Relaxed structures: YRh2NiB

A uniaxial stress strained YRh2NiB along [100]. Positive strain is tensile. The atoms and the rest of the lattice relaxed, so that the only stress is the imposed one.

YRh2NiB (P4/mmm), relaxed in r2SCAN-L (VASP):
{"group": "P4/mmm", "cell": {"a": 4.204, "c": 3.99}, "sites": [["B", "1d", 0.5, 0.5, 0.5], ["Ni", "1c", 0.5, 0.5, 0], ["Rh", "2e", 0, 0.5, 0.5], ["Y", "1a", 0, 0, 0]]}

YRh2NiB (P4/mmm), -2% uniaxial strain along [100], relaxed in r2SCAN (our DFT code):
{"group": "Pmmm", "cell": {"a": 3.993, "b": 4.096, "c": 4.203}, "sites": [["B", "1h", 0.5, 0.5, 0.5], ["Ni", "1g", 0, 0.5, 0.5], ["Rh", "1d", 0.5, 0, 0.5], ["Rh", "1f", 0.5, 0.5, 0], ["Y", "1a", 0, 0, 0]]}

YRh2NiB (P4/mmm), -2% uniaxial strain along [100], relaxed in PBEsol (our DFT code):
{"group": "Pmmm", "cell": {"a": 3.977, "b": 4.069, "c": 4.175}, "sites": [["B", "1h", 0.5, 0.5, 0.5], ["Ni", "1g", 0, 0.5, 0.5], ["Rh", "1d", 0.5, 0, 0.5], ["Rh", "1f", 0.5, 0.5, 0], ["Y", "1a", 0, 0, 0]]}

YRh2NiB (P4/mmm), -2% uniaxial strain along [100], relaxed in r2SCAN-L (VASP):
{"group": "Pmmm", "cell": {"a": 4.011, "b": 4.119, "c": 4.227}, "sites": [["B", "1h", 0.5, 0.5, 0.5], ["Ni", "1g", 0, 0.5, 0.5], ["Rh", "1d", 0.5, 0, 0.5], ["Rh", "1f", 0.5, 0.5, 0], ["Y", "1a", 0, 0, 0]]}

YRh2NiB (P4/mmm), -2% uniaxial strain along [100], relaxed in HSE06 (our DFT code):
{"group": "Pmmm", "cell": {"a": 3.996, "b": 4.075, "c": 4.183}, "sites": [["B", "1h", 0.5, 0.5, 0.5], ["Ni", "1g", 0, 0.5, 0.5], ["Rh", "1d", 0.5, 0, 0.5], ["Rh", "1f", 0.5, 0.5, 0], ["Y", "1a", 0, 0, 0]]}

YRh2NiB (P4/mmm), -1% uniaxial strain along [100], relaxed in r2SCAN (our DFT code):
{"group": "Pmmm", "cell": {"a": 3.983, "b": 4.138, "c": 4.191}, "sites": [["B", "1h", 0.5, 0.5, 0.5], ["Ni", "1g", 0, 0.5, 0.5], ["Rh", "1d", 0.5, 0, 0.5], ["Rh", "1f", 0.5, 0.5, 0], ["Y", "1a", 0, 0, 0]]}

YRh2NiB (P4/mmm), -1% uniaxial strain along [100], relaxed in PBEsol (our DFT code):
{"group": "Pmmm", "cell": {"a": 3.966, "b": 4.111, "c": 4.163}, "sites": [["B", "1h", 0.5, 0.5, 0.5], ["Ni", "1g", 0, 0.5, 0.5], ["Rh", "1d", 0.5, 0, 0.5], ["Rh", "1f", 0.5, 0.5, 0], ["Y", "1a", 0, 0, 0]]}

YRh2NiB (P4/mmm), -1% uniaxial strain along [100], relaxed in r2SCAN-L (VASP):
{"group": "Pmmm", "cell": {"a": 4.0, "b": 4.161, "c": 4.215}, "sites": [["B", "1h", 0.5, 0.5, 0.5], ["Ni", "1g", 0, 0.5, 0.5], ["Rh", "1d", 0.5, 0, 0.5], ["Rh", "1f", 0.5, 0.5, 0], ["Y", "1a", 0, 0, 0]]}

YRh2NiB (P4/mmm), -1% uniaxial strain along [100], relaxed in HSE06 (our DFT code):
{"group": "Pmmm", "cell": {"a": 3.986, "b": 4.117, "c": 4.17}, "sites": [["B", "1h", 0.5, 0.5, 0.5], ["Ni", "1g", 0, 0.5, 0.5], ["Rh", "1d", 0.5, 0, 0.5], ["Rh", "1f", 0.5, 0.5, 0], ["Y", "1a", 0, 0, 0]]}

YRh2NiB (P4/mmm), +1% uniaxial strain along [100], relaxed in r2SCAN (our DFT code):
{"group": "Pmmm", "cell": {"a": 3.963, "b": 4.168, "c": 4.221}, "sites": [["B", "1h", 0.5, 0.5, 0.5], ["Ni", "1g", 0, 0.5, 0.5], ["Rh", "1d", 0.5, 0, 0.5], ["Rh", "1f", 0.5, 0.5, 0], ["Y", "1a", 0, 0, 0]]}

YRh2NiB (P4/mmm), +1% uniaxial strain along [100], relaxed in PBEsol (our DFT code):
{"group": "Pmmm", "cell": {"a": 3.947, "b": 4.142, "c": 4.194}, "sites": [["B", "1h", 0.5, 0.5, 0.5], ["Ni", "1g", 0, 0.5, 0.5], ["Rh", "1d", 0.5, 0, 0.5], ["Rh", "1f", 0.5, 0.5, 0], ["Y", "1a", 0, 0, 0]]}

YRh2NiB (P4/mmm), +1% uniaxial strain along [100], relaxed in r2SCAN-L (VASP):
{"group": "Pmmm", "cell": {"a": 3.98, "b": 4.193, "c": 4.246}, "sites": [["B", "1h", 0.5, 0.5, 0.5], ["Ni", "1g", 0, 0.5, 0.5], ["Rh", "1d", 0.5, 0, 0.5], ["Rh", "1f", 0.5, 0.5, 0], ["Y", "1a", 0, 0, 0]]}

YRh2NiB (P4/mmm), +1% uniaxial strain along [100], relaxed in HSE06 (our DFT code):
{"group": "Pmmm", "cell": {"a": 3.966, "b": 4.147, "c": 4.2}, "sites": [["B", "1h", 0.5, 0.5, 0.5], ["Ni", "1g", 0, 0.5, 0.5], ["Rh", "1d", 0.5, 0, 0.5], ["Rh", "1f", 0.5, 0.5, 0], ["Y", "1a", 0, 0, 0]]}

YRh2NiB (P4/mmm), +2% uniaxial strain along [100], relaxed in r2SCAN (our DFT code):
{"group": "Pmmm", "cell": {"a": 3.954, "b": 4.158, "c": 4.263}, "sites": [["B", "1h", 0.5, 0.5, 0.5], ["Ni", "1g", 0, 0.5, 0.5], ["Rh", "1d", 0.5, 0, 0.5], ["Rh", "1f", 0.5, 0.5, 0], ["Y", "1a", 0, 0, 0]]}

YRh2NiB (P4/mmm), +2% uniaxial strain along [100], relaxed in PBEsol (our DFT code):
{"group": "Pmmm", "cell": {"a": 3.938, "b": 4.132, "c": 4.235}, "sites": [["B", "1h", 0.5, 0.5, 0.5], ["Ni", "1g", 0, 0.5, 0.5], ["Rh", "1d", 0.5, 0, 0.5], ["Rh", "1f", 0.5, 0.5, 0], ["Y", "1a", 0, 0, 0]]}

YRh2NiB (P4/mmm), +2% uniaxial strain along [100], relaxed in r2SCAN-L (VASP):
{"group": "Pmmm", "cell": {"a": 3.971, "b": 4.182, "c": 4.288}, "sites": [["B", "1h", 0.5, 0.5, 0.5], ["Ni", "1g", 0, 0.5, 0.5], ["Rh", "1d", 0.5, 0, 0.5], ["Rh", "1f", 0.5, 0.5, 0], ["Y", "1a", 0, 0, 0]]}

YRh2NiB (P4/mmm), +2% uniaxial strain along [100], relaxed in HSE06 (our DFT code):
{"group": "Pmmm", "cell": {"a": 3.957, "b": 4.136, "c": 4.241}, "sites": [["B", "1h", 0.5, 0.5, 0.5], ["Ni", "1g", 0, 0.5, 0.5], ["Rh", "1d", 0.5, 0, 0.5], ["Rh", "1f", 0.5, 0.5, 0], ["Y", "1a", 0, 0, 0]]}

YRh2NiB (P4/mmm), +2% uniaxial strain along [100], other dimensions held, relaxed in r2SCAN (our DFT code):
{"group": "Pmmm", "cell": {"a": 3.973, "b": 4.18, "c": 4.263}, "sites": [["B", "1h", 0.5, 0.5, 0.5], ["Ni", "1g", 0, 0.5, 0.5], ["Rh", "1d", 0.5, 0, 0.5], ["Rh", "1f", 0.5, 0.5, 0], ["Y", "1a", 0, 0, 0]]}

YRh2NiB (P4/mmm), +2% uniaxial strain along [100], other dimensions held, relaxed in PBEsol (our DFT code):
{"group": "Pmmm", "cell": {"a": 3.956, "b": 4.152, "c": 4.235}, "sites": [["B", "1h", 0.5, 0.5, 0.5], ["Ni", "1g", 0, 0.5, 0.5], ["Rh", "1d", 0.5, 0, 0.5], ["Rh", "1f", 0.5, 0.5, 0], ["Y", "1a", 0, 0, 0]]}

YRh2NiB (P4/mmm), +2% uniaxial strain along [100], other dimensions held, relaxed in r2SCAN-L (VASP):
{"group": "Pmmm", "cell": {"a": 3.99, "b": 4.204, "c": 4.288}, "sites": [["B", "1h", 0.5, 0.5, 0.5], ["Ni", "1g", 0, 0.5, 0.5], ["Rh", "1d", 0.5, 0, 0.5], ["Rh", "1f", 0.5, 0.5, 0], ["Y", "1a", 0, 0, 0]]}

YRh2NiB (P4/mmm), +2% uniaxial strain along [100], other dimensions held, relaxed in HSE06 (our DFT code):
{"group": "Pmmm", "cell": {"a": 3.976, "b": 4.158, "c": 4.241}, "sites": [["B", "1h", 0.5, 0.5, 0.5], ["Ni", "1g", 0, 0.5, 0.5], ["Rh", "1d", 0.5, 0, 0.5], ["Rh", "1f", 0.5, 0.5, 0], ["Y", "1a", 0, 0, 0]]}
